Monoclinic MnPSe3 from first principles

This crystal was derived from MnPTe3 (C2/m; itself made from MnPS3 by substitution) by replacing Te by Se.

Method
We optimised the atoms and lattice with plane-wave rev-vdW-DF2 in VASP, keeping the symmetry. We then ran SCAN (GPAW) on the result.

Computing times, on virtual CPUs of a shared server
Method | k-points | One run
rev-vdW-DF2 (VASP) | 6×6×5 | not given
SCAN (GPAW) | 6×6×5 | 6.1 min on 8 CPUs
One run is the wall time to compute the 10-atom cell from scratch, at fixed geometry with those k-points, plus any analysis of its bands, orbitals and charges, which differs between methods.

To within 0.02 Å, the relaxed crystal has the higher symmetry C2/m. In a test of crystals so near a higher symmetry, about one in twenty had stopped over 1 meV per atom short of its minimum. The formation energy's elemental references include antiferromagnetic fcc Mn and orthorhombic P. Bulk MnPSe3 was computed with one antiparallel order, which can lower its symmetry. At its relaxed geometry under rev-vdW-DF2, the parallel order ends about 175 meV per magnetic atom higher, and no other order was tried.

Structure
The crystal is monoclinic, C2 (No. 5), with a = 6.938 Å, b = 10.204 Å, c = 6.526 Å, β = 110.3°. Its sites are P 4c (0.066, 0.0000, 0.182); Mn 2a (0, 0.6523, 0), 2a (0, 0.3478, 0); Se 4c (0.270, 0.8164, 0.223), 4c (0.177, 1/2, 0.265), 4c (0.270, 0.1836, 0.224). Mn has 6 Se at 2.33 to 2.56 Å.

Properties
Band gap (eV): rev-vdW-DF2 gives 0.16, SCAN gives 0.04
Formation energy (eV/atom): rev-vdW-DF2 gives −0.209
Volume per atom (Å³): rev-vdW-DF2 gives 21.67

Experiment
A sample of this composition has been made, with a cell that fits R-3 (quoted by Liao et al., 2024).